Crystal record: Au2Ni3B2 (C2/m)

Au2Ni3B2 was derived from Pt2Ni3B2 (C2/m) by replacing Pt by Au.

Method
r2SCAN: meta-GGA DFT (VASP), gave the structure
PBEsol: plane-wave DFT (VASP), relaxed for itself
PET-OMat-S: machine-learned potential, relaxed for itself

Computing times, on virtual CPUs of a shared AMD EPYC server
Method | k-points | One run
r2SCAN (VASP) | 13×13×6 | not given
r2SCAN (GPAW) | 13×13×6 | 17 min on 8 CPUs
PBEsol (VASP) | 13×13×6 | not given
TASK (VASP) | 13×13×6 | not given
PET-OMat-S | n/a | under 1 s on 1 CPU
One run is the wall time to compute the 7-atom cell from scratch, at fixed geometry with those k-points, plus any analysis of its bands, orbitals and charges, which differs between methods.

The properties listed below are for a state with no moment on Ni. The density of states is a broadened average over interpolated bands, and can be 20% or more from the value at the Fermi level itself.

Structure
Monoclinic, C2/m (No. 12), with a = 8.625 Å, b = 3.034 Å, c = 6.575 Å, β = 116.2°
B 4i (0.641, 0, 0.245)
Ni 2a (0, 0, 0), 4i (0.128, 0, 0.428)
Au 4i (0.347, 0, 0.216)

Stability
At 0 K, PET-OMat-S finds no imaginary vibration in a supercell of 56 atoms.

Properties
Method | Formation energy (eV/atom) | Volume per atom (Å³) | Bulk modulus (GPa) | Density of states at E_F (states/eV per atom)
r2SCAN | 0.008 | 11.03 | n/a | 0.36
PBEsol | −0.059 | 10.82 | n/a | 0.39
PET-OMat-S | −0.009 | 11.21 | 182 | n/a

It has no band gap in r2SCAN, and the states at the Fermi level are mainly Ni d.